Relaxed structures: ZrIrP

Films of ZrIrP with (10-10) faces were cut to different thicknesses. Each has the bulk's composition, and bare surfaces. Indices refer to the conventional cell of the ordered crystal (P-62m). The in-plane lattice was held at the bulk's, and all atoms relaxed.

ZrIrP (P-62m), relaxed in r2SCAN:
{"group": "P-62m", "cell": {"a": 6.413, "c": 3.908}, "sites": [["Ir", "3g", 0, 0.7433, 0.5], ["P", "1a", 0, 0, 0], ["P", "2d", "1/3", "2/3", 0.5], ["Zr", "3f", 0, 0.4095, 0]]}

ZrIrP (P-62m), relaxed in PBEsol:
{"group": "P-62m", "cell": {"a": 6.375, "c": 3.879}, "sites": [["Ir", "3f", 0, 0.7454, 0], ["P", "1b", 0, 0, 0.5], ["P", "2c", "1/3", "2/3", 0], ["Zr", "3g", 0, 0.4103, 0.5]]}

The (10-10) surface of ZrIrP (P-62m), 5.5 Å film, relaxed in r2SCAN:
9
Lattice="3.9077 0 0 0 6.4138 0 0 0 17.5286" pbc="T T F"
Zr 3.736 1.946 6.597
P 1.981 6.315 6.835
Ir 2.169 3.896 7.386
Ir 1.673 1.559 8.764
P 0.212 3.454 8.764
Zr 3.835 5.948 8.764
Ir 2.169 3.896 10.143
P 1.981 6.315 10.694
Zr 3.736 1.946 10.932

The (10-10) surface of ZrIrP (P-62m), 5.5 Å film, relaxed in PBEsol:
9
Lattice="3.8789 0 0 0 6.3754 0 0 0 17.5286" pbc="T T F"
Zr 3.713 1.904 6.628
P 1.942 6.285 6.852
Ir 2.138 3.897 7.396
Ir 1.731 1.554 8.764
P 0.199 3.425 8.764
Zr 3.818 5.915 8.764
Ir 2.138 3.897 10.132
P 1.942 6.285 10.677
Zr 3.713 1.904 10.901

The (10-10) surface of ZrIrP (P-62m), 11.0 Å film, relaxed in r2SCAN:
18
Lattice="3.9077 0 0 0 6.4138 0 0 0 23.0497" pbc="T T F"
Zr 0.146 1.754 6.516
P 1.991 6.334 6.825
Ir 1.62 3.996 7.485
P 3.585 3.301 8.467
Ir 1.989 1.568 8.721
Zr 0.015 5.893 8.697
Ir 2.216 4.045 10.258
P 2.007 0.008 10.572
Zr 0.109 1.964 10.963
Zr 0.109 5.171 12.087
P 2.007 3.215 12.478
Ir 2.216 0.838 12.792
Ir 1.989 4.775 14.329
Zr 0.015 2.686 14.352
P 3.585 0.094 14.582
Ir 1.62 0.789 15.565
P 1.991 3.127 16.224
Zr 0.146 4.961 16.533

The (10-10) surface of ZrIrP (P-62m), 11.0 Å film, relaxed in PBEsol:
18
Lattice="3.8789 0 0 0 6.3754 0 0 0 23.0497" pbc="T T F"
Zr 0.032 1.753 6.531
P 1.938 6.328 6.857
Ir 1.769 4.028 7.524
P 3.737 3.196 8.573
Ir 1.896 1.594 8.737
Zr 3.877 5.835 8.708
Ir 2.14 4.009 10.254
P 1.984 0.011 10.572
Zr 0.083 1.935 10.987
Zr 0.083 5.122 12.062
P 1.984 3.199 12.477
Ir 2.14 0.821 12.795
Zr 3.877 2.648 14.342
Ir 1.896 4.782 14.313
P 3.737 0.008 14.476
Ir 1.769 0.841 15.526
P 1.938 3.14 16.192
Zr 0.032 4.941 16.518

The (10-10) surface of ZrIrP (P-62m), 16.6 Å film, relaxed in r2SCAN:
27
Lattice="3.9077 0 0 0 6.4138 0 0 0 28.5708" pbc="T T F"
Zr 0.116 1.733 6.492
P 1.955 6.305 6.802
Ir 1.584 3.961 7.445
P 3.551 3.284 8.447
Ir 1.959 1.544 8.704
Zr 3.893 5.875 8.683
Ir 2.123 4.005 10.207
P 1.991 6.406 10.569
Zr 0.075 1.96 10.931
Zr 0.074 5.139 12.01
P 2.021 3.234 12.472
Ir 2.038 0.863 12.771
P 0.076 0.057 14.285
Zr 0.073 2.654 14.285
Ir 2.027 4.875 14.285
Ir 2.038 0.863 15.799
P 2.021 3.234 16.099
Zr 0.074 5.139 16.56
Zr 0.075 1.96 17.639
P 1.991 6.406 18.001
Ir 2.123 4.005 18.364
Ir 1.959 1.544 19.866
Zr 3.893 5.875 19.888
P 3.551 3.284 20.124
Ir 1.584 3.961 21.126
P 1.955 6.305 21.769
Zr 0.116 1.733 22.079

The (10-10) surface of ZrIrP (P-62m), 16.6 Å film, relaxed in PBEsol (doubtful: the cell's symmetry or starting geometry may have kept it from a lower structure):
27
Lattice="3.8789 0 0 0 6.3754 0 0 0 28.5708" pbc="T T F"
Zr 0.015 1.773 6.567
P 1.94 6.314 6.87
Ir 1.897 4.004 7.523
P 3.845 3.198 8.642
Zr 3.877 5.822 8.724
Ir 1.936 1.571 8.756
Ir 1.958 3.997 10.251
P 1.944 0.009 10.595
Zr 0.008 1.914 10.992
Zr 0.008 5.087 12.022
P 1.947 3.191 12.474
Ir 1.946 0.819 12.858
P 0.008 0.033 14.285
Zr 0.007 2.635 14.285
Ir 1.949 4.817 14.285
Ir 1.946 0.819 15.713
P 1.947 3.191 16.096
Zr 0.008 5.087 16.548
Zr 0.008 1.914 17.579
P 1.944 0.009 17.975
Ir 1.958 3.997 18.319
Ir 1.936 1.571 19.815
Zr 3.877 5.822 19.847
P 3.845 3.198 19.928
Ir 1.897 4.004 21.048
P 1.94 6.314 21.701
Zr 0.015 1.773 22.004

The (10-10) surface of ZrIrP (P-62m), 22.1 Å film, relaxed in r2SCAN:
36
Lattice="3.9077 0 0 0 6.4138 0 0 0 34.0919" pbc="T T F"
Zr 0.103 1.726 6.484
P 1.941 6.297 6.794
Ir 1.567 3.953 7.436
P 3.535 3.28 8.437
Ir 1.947 1.536 8.696
Zr 3.878 5.869 8.673
Ir 2.106 3.998 10.195
P 1.977 6.4 10.563
Zr 0.061 1.95 10.92
Zr 0.06 5.13 12
P 2.006 3.227 12.453
Ir 2.032 0.856 12.779
P 0.051 0.035 14.274
Zr 0.052 2.646 14.258
Ir 2.003 4.832 14.28
Ir 1.99 0.838 15.718
P 2 3.227 16.107
Zr 0.044 5.128 16.544
Zr 0.044 1.921 17.548
P 2 0.02 17.985
Ir 1.99 4.045 18.374
Ir 2.003 1.625 19.812
P 0.051 3.242 19.818
Zr 0.052 5.853 19.834
Ir 2.032 4.063 21.313
P 2.006 0.021 21.639
Zr 0.06 1.923 22.092
Zr 0.061 5.157 23.172
P 1.977 3.194 23.529
Ir 2.106 0.792 23.897
Zr 3.878 2.662 25.419
Ir 1.947 4.743 25.396
P 3.535 0.073 25.655
Ir 1.567 0.746 26.656
P 1.941 3.09 27.298
Zr 0.103 4.933 27.608

The (10-10) surface of ZrIrP (P-62m), 22.1 Å film, relaxed in PBEsol:
36
Lattice="3.8789 0 0 0 6.3754 0 0 0 34.0919" pbc="T T F"
Zr 0.07 1.762 6.563
P 1.939 6.295 6.871
Ir 1.762 3.98 7.514
P 3.734 3.207 8.625
Zr 3.868 5.822 8.725
Ir 1.941 1.558 8.754
Ir 1.985 3.991 10.243
P 1.947 0.003 10.599
Zr 0.024 1.915 10.987
Zr 0.02 5.088 12.023
P 1.96 3.197 12.475
Ir 1.964 0.827 12.855
P 0.022 0.023 14.288
Zr 0.02 2.631 14.283
Ir 1.961 4.79 14.295
Ir 1.956 0.822 15.699
P 1.959 3.199 16.123
Zr 0.019 5.081 16.551
Zr 0.019 1.893 17.541
P 1.959 0.012 17.969
Ir 1.956 4.01 18.393
Ir 1.961 1.602 19.797
P 0.022 3.211 19.804
Zr 0.02 5.818 19.809
Ir 1.964 4.015 21.237
P 1.96 0.009 21.617
Zr 0.02 1.901 22.069
Zr 0.024 5.103 23.105
P 1.947 3.19 23.493
Ir 1.985 0.803 23.849
Ir 1.941 4.746 25.338
Zr 3.868 2.634 25.367
P 3.734 0.019 25.467
Ir 1.762 0.793 26.578
P 1.939 3.107 27.221
Zr 0.07 4.949 27.529
